Crystal record: Hf3RhPd2Al3 (P-62m)

The starting structure is a calculated one from the Open Quantum Materials Database.

How was it computed?
We optimised the atoms and lattice with plane-wave r2SCAN in our DFT code, keeping the symmetry. We then ran the hybrid HSE06 (our DFT code) on the result. For comparison we relaxed it with PBEsol (our DFT code) and the machine-learned potential PET-OMAD-S.

Computing times, on virtual CPUs of a shared AMD EPYC server
Method | k-points | One run
r2SCAN (our DFT code) | 5×5×10 | 65 s on 1 CPU
r2SCAN (VASP) | 5×5×10 | not given
PBEsol (our DFT code) | 5×5×10 | 34 s on 1 CPU
mBEEF (VASP) | 5×5×10 | not given
r2SCAN+D3(BJ)-ATM (our DFT code) | 5×5×10 | 96 s on 1 CPU
HSE06 (our DFT code) | 5×5×10 | 2.9 min on 8 CPUs
HSEsol (our DFT code) | 5×5×10 | 2.2 min on 8 CPUs
PET-OMAD-S | n/a | under 1 s on 1 CPU
One run is the wall time to compute the 9-atom cell from scratch, at fixed geometry with those k-points, plus any analysis of its bands, orbitals and charges, which differs between methods.

HSE06 tends to make a metal's bands too wide and its moments too large, so a GGA is often nearer to measurement. The density of states is a broadened average over interpolated bands, and can be 20% or more from the value at the Fermi level itself.

What does the calculation predict?
Property | r2SCAN | HSE06 | PBEsol | PET-OMAD-S
Formation energy (eV/atom) | −0.806 | n/a | −0.769 | −0.775
Volume per atom (Å³) | 17.18 | n/a | 16.93 | 16.90
Bulk modulus (GPa) | n/a | n/a | n/a | 143
Density of states at E_F (states/eV per atom) | 0.51 | 0.42 | 0.59 | n/a
Highest phonon at Γ (cm⁻¹) | n/a | n/a | 322 | 313

It has no band gap in r2SCAN. It has none in HSE06 or HSEsol either.

What is known of its stability?
At 0 K, PBEsol finds almost no stiffness against one strain.

Where are the atoms?
The crystal is hexagonal (P-62m). Its primitive cell in POSCAR format:
Hf3RhPd2Al3
1.0
7.0763 0 0
-3.5381 6.1282 0
0 0 3.5665
Al Rh Pd Hf
3 1 2 3
Direct
0.7463 0 0.5
0.2537 0.2537 0.5
0 0.7463 0.5
0 0 0
0.3333 0.6667 0.5
0.6667 0.3333 0.5
0.4024 0 0
0.5976 0.5976 0
0 0.4024 0